Relaxed structures: GeSb4Se7

In GeSb4Se7, one Se atom in 21 (site 1 of 4) was replaced by P, S or I. All runs used one cell of 36 atoms, in which the atoms and the lattice relaxed.

GeSb4Se7 (P-3m1), relaxed in rVV10:
{"group": "P-3m1", "cell": {"a": 4.116, "c": 22.474}, "sites": [["Ge", "1a", 0, 0, 0], ["Sb", "2d", "1/3", "2/3", 0.5853], ["Sb", "2d", "1/3", "2/3", 0.8414], ["Se", "1b", 0, 0, 0.5], ["Se", "2c", 0, 0, 0.2282], ["Se", "2d", "1/3", "2/3", 0.0723], ["Se", "2d", "1/3", "2/3", 0.3447]]}

P substituting for Se (site 1 of 4) in GeSb4Se7 (P-3m1), 1 in 21, relaxed in r2SCAN+rVV10:
{"group": "P-31m", "cell": {"a": 6.929, "c": 22.326}, "sites": [["Ge", "1a", 0, 0, 0], ["Ge", "2c", "1/3", "2/3", 0], ["P", "1b", 0, 0, 0.5], ["Sb", "6k", 0, 0.3192, 0.4202], ["Sb", "6k", 0, 0.333, 0.1571], ["Se", "2d", "1/3", "2/3", 0.5], ["Se", "2e", 0, 0, 0.2266], ["Se", "4h", "1/3", "2/3", 0.2268], ["Se", "6k", 0, 0.3292, 0.6509], ["Se", "6k", 0, 0.3332, 0.9288]]}

P substituting for Se (site 1 of 4) in GeSb4Se7 (P-3m1), 1 in 21, relaxed in rVV10:
{"group": "P-31m", "cell": {"a": 7.104, "c": 22.276}, "sites": [["Ge", "1a", 0, 0, 0], ["Ge", "2c", "1/3", "2/3", 0], ["P", "1b", 0, 0, 0.5], ["Sb", "6k", 0, 0.3194, 0.4184], ["Sb", "6k", 0, 0.3328, 0.161], ["Se", "2d", "1/3", "2/3", 0.5], ["Se", "2e", 0, 0, 0.2314], ["Se", "4h", "1/3", "2/3", 0.2315], ["Se", "6k", 0, 0.3308, 0.6538], ["Se", "6k", 0, 0.3332, 0.927]]}

S substituting for Se (site 1 of 4) in GeSb4Se7 (P-3m1), 1 in 21, relaxed in r2SCAN+rVV10:
{"group": "P-31m", "cell": {"a": 6.948, "c": 22.533}, "sites": [["Ge", "1a", 0, 0, 0], ["Ge", "2c", "1/3", "2/3", 0], ["S", "1b", 0, 0, 0.5], ["Sb", "6k", 0, 0.3293, 0.4183], ["Sb", "6k", 0, 0.3333, 0.155], ["Se", "2d", "1/3", "2/3", 0.5], ["Se", "2e", 0, 0, 0.2237], ["Se", "4h", "1/3", "2/3", 0.2236], ["Se", "6k", 0, 0.3334, 0.9295], ["Se", "6k", 0, 0.3373, 0.6506]]}

S substituting for Se (site 1 of 4) in GeSb4Se7 (P-3m1), 1 in 21, relaxed in rVV10:
{"group": "P-31m", "cell": {"a": 7.115, "c": 22.432}, "sites": [["Ge", "1a", 0, 0, 0], ["Ge", "2c", "1/3", "2/3", 0], ["S", "1b", 0, 0, 0.5], ["Sb", "6k", 0, 0.3292, 0.4165], ["Sb", "6k", 0, 0.3333, 0.1591], ["Se", "2d", "1/3", "2/3", 0.5], ["Se", "2e", 0, 0, 0.2292], ["Se", "4h", "1/3", "2/3", 0.229], ["Se", "6k", 0, 0.3333, 0.9274], ["Se", "6k", 0, 0.337, 0.6538]]}

I substituting for Se (site 1 of 4) in GeSb4Se7 (P-3m1), 1 in 21, relaxed in r2SCAN+rVV10:
{"group": "P-31m", "cell": {"a": 7.011, "c": 22.733}, "sites": [["Ge", "1a", 0, 0, 0], ["Ge", "2c", "1/3", "2/3", 0], ["I", "1b", 0, 0, 0.5], ["Sb", "6k", 0, 0.3337, 0.1519], ["Sb", "6k", 0, 0.3559, 0.41], ["Se", "2d", "1/3", "2/3", 0.5], ["Se", "2e", 0, 0, 0.2192], ["Se", "4h", "1/3", "2/3", 0.2192], ["Se", "6k", 0, 0.3325, 0.6563], ["Se", "6k", 0, 0.3333, 0.9307]]}

I substituting for Se (site 1 of 4) in GeSb4Se7 (P-3m1), 1 in 21, relaxed in rVV10:
{"group": "P-31m", "cell": {"a": 7.184, "c": 22.61}, "sites": [["Ge", "1a", 0, 0, 0], ["Ge", "2c", "1/3", "2/3", 0], ["I", "1b", 0, 0, 0.5], ["Sb", "6k", 0, 0.3338, 0.1561], ["Sb", "6k", 0, 0.355, 0.4083], ["Se", "2d", "1/3", "2/3", 0.5], ["Se", "2e", 0, 0, 0.2245], ["Se", "4h", "1/3", "2/3", 0.2247], ["Se", "6k", 0, 0.3318, 0.6592], ["Se", "6k", 0, 0.3333, 0.9285]]}
